Crystal record: CsMg2Ca2As3 (Pmmm)

This crystal was built from CsMg2Cd2As3 (Pmmm) by replacing Cd by Ca.

Method
We optimised the atoms and lattice with plane-wave r2SCAN in VASP, keeping the symmetry. We then ran the hybrid HSE06 (VASP) on the result. For comparison we relaxed it with PBEsol (VASP).

Computing times, on virtual CPUs of a shared AMD EPYC server
Method | k-points | One run
r2SCAN (VASP) | 9×9×4 | 4.5 min on 2 CPUs
PBEsol (VASP) | 9×9×4 | 3.4 min on 1 CPU
revTPSS (VASP) | 9×9×4 | 8.8 min on 2 CPUs
TASK (VASP) | 9×9×4 | 33 min on 1 CPU
HSE06 (VASP) | 8×8×4 | 19 min on 16 CPUs
One run is the wall time to compute the 8-atom cell from scratch, at fixed geometry with those k-points, plus any analysis of its bands, orbitals and charges, which differs between methods. HSE06 (VASP) takes its exact exchange from every second k-point along each axis.

Properties
Band gap (eV): r2SCAN gives 1.11, HSE06 gives 1.30, PBEsol gives 0.66
Formation energy (eV/atom): r2SCAN gives −0.954, PBEsol gives −0.773
Volume per atom (Å³): r2SCAN gives 31.76, PBEsol gives 30.63
Harmonic-mean electron mass (m_e): r2SCAN gives 0.210, PBEsol gives 0.166
Harmonic-mean hole mass (m_e): r2SCAN gives 0.87, PBEsol gives 0.75

In r2SCAN the gap is indirect; the valence edge is mainly As p; the conduction edge is mainly As s and Mg s. TASK in the program VASP disagrees on the harmonic-mean electron mass, giving 0.434 m_e.

Stability
At 0 K, the machine-learned potential PET-MAD-S 1.6 finds no imaginary vibration in a supercell of 32 atoms.

Structure
The crystal is orthorhombic (Pmmm). Its primitive cell in JSON:
{"lattice_angstrom": [[4.9963, 0.0, 0.0], [0.0, 4.5813, 0.0], [0.0, 0.0, 11.1001]], "species": ["Mg", "Mg", "As", "As", "As", "Ca", "Ca", "Cs"], "fractional": [[0.5, 0.0, 0.342], [0.5, 0.0, 0.658], [0.0, 0.0, 0.5], [0.5, 0.5, 0.2194], [0.5, 0.5, 0.7806], [0.0, 0.5, 0.3375], [0.0, 0.5, 0.6625], [0.0, 0.0, 0.0]]}